Relaxed structures: PbZrO3

Biaxial strain was applied to PbZrO3 in the (001) plane. Positive strain is tensile. The atoms and the rest of the lattice relaxed, so that the only stress is the imposed one.

PbZrO3 (P4mm), -0.75% biaxial strain in the (001) plane, relaxed in PBE (VASP):
{"group": "P4mm", "cell": {"a": 4.133, "c": 4.364}, "sites": [["O", "1b", 0.5, 0.5, 0.0197], ["O", "2c", 0, 0.5, 0.4842], ["Pb", "1a", 0, 0, 0.1347], ["Zr", "1b", 0.5, 0.5, 0.5674]]}

PbZrO3 (P4mm), -1.5% biaxial strain in the (001) plane, relaxed in PBE (VASP):
{"group": "P4mm", "cell": {"a": 4.102, "c": 4.422}, "sites": [["O", "1b", 0.5, 0.5, 0.0177], ["O", "2c", 0, 0.5, 0.482], ["Pb", "1a", 0, 0, 0.1358], ["Zr", "1b", 0.5, 0.5, 0.5728]]}

PbZrO3 (P4mm), -2.25% biaxial strain in the (001) plane, relaxed in PBE (VASP):
{"group": "P4mm", "cell": {"a": 4.071, "c": 4.5}, "sites": [["O", "1b", 0.5, 0.5, 0.0142], ["O", "2c", 0, 0.5, 0.4795], ["Pb", "1a", 0, 0, 0.1384], ["Zr", "1b", 0.5, 0.5, 0.5787]]}

PbZrO3 (P4mm), -2.25% biaxial strain in the (001) plane, other dimensions held, relaxed in PBE (VASP):
{"group": "P4mm", "cell": {"a": 4.071, "c": 4.317}, "sites": [["O", "1b", 0.5, 0.5, 0.0272], ["O", "2c", 0, 0.5, 0.484], ["Pb", "1a", 0, 0, 0.1252], ["Zr", "1b", 0.5, 0.5, 0.5698]]}
